Tetragonal FeAl4 from first principles

This crystal was built from MnAl4 (I4/m) by replacing Mn by Fe.

We optimised the atoms and lattice with plane-wave PBEsol in VASP, keeping the symmetry. For comparison we relaxed it with the hybrid HSE06 (our DFT code), the machine-learned potential PET-OMat-S and r2SCAN (our DFT code).

Computing times, on virtual CPUs of a shared AMD EPYC server
Method | k-points | One run
PBEsol (VASP) | 12×12×12 | not given
OFR2 (VASP) | 12×12×12 | not given
r2SCAN (our DFT code) | 12×12×12 | 34 s on 1 CPU
HSE06 (our DFT code) | 10×10×10 | 34 s on 6 CPUs
HSE12s (our DFT code) | 10×10×10 | 34 s on 6 CPUs
PET-OMat-S | n/a | under 1 s on 1 CPU
PBEsol+DMFT (w2dynamics) | 10×10×10 | not given
One run is the wall time to compute the 5-atom cell from scratch, at fixed geometry with those k-points, plus any analysis of its bands, orbitals and charges, which differs between methods. DMFT's k-points and times are for primitive cells, which can have fewer atoms, and one run covers its bands and all the iterations of its loop.

The properties listed below are for a state with no moment on Fe. HSE06 tends to make a metal's bands too wide and its moments too large, so a GGA is often nearer to measurement. The density of states is a broadened average over interpolated bands, and can be 20% or more from the value at the Fermi level itself.

The crystal is tetragonal (I4/m). Its primitive cell in fractional coordinates:
a, b, c = 4.711, 4.711, 4.711 Å; α, β, γ = 98.71°, 98.71°, 134.2°
Al 0.208 0.3967 0.6048
Al 0.792 0.6033 0.3952
Al 0.6033 0.208 0.8113
Al 0.3967 0.792 0.1887
Fe 0 0 0

At 0 K, PBEsol in our DFT code finds no imaginary vibration at the zone centre.

Property | Method and value
Formation energy (eV/atom) | PBEsol gives −0.136, HSE06 gives 0.134, PET-OMat-S gives −0.131, r2SCAN gives −0.035
Volume per atom (Å³) | PBEsol gives 13.81, HSE06 gives 13.79, PET-OMat-S gives 14.15, r2SCAN gives 13.76
Bulk modulus (GPa) | PET-OMat-S gives 117
Density of states at E_F (states/eV per atom) | PBEsol gives 0.53, HSE06 gives 0.33, r2SCAN gives 0.45
Highest phonon at Γ (cm⁻¹) | HSE06 gives 410, PET-OMat-S gives 389, r2SCAN gives 417

It has no band gap in PBEsol. It has none in HSE06 or HSE12s either. Dynamical mean-field theory (PBEsol+DMFT in w2dynamics; U = 6.6 eV and J = 0.82 eV on Fe d) describes the paramagnet at 600 K. Such results depend on U and J. The paramagnet is a Fermi liquid. It has a mass enhancement of 1.3 and no large unscreened d moment.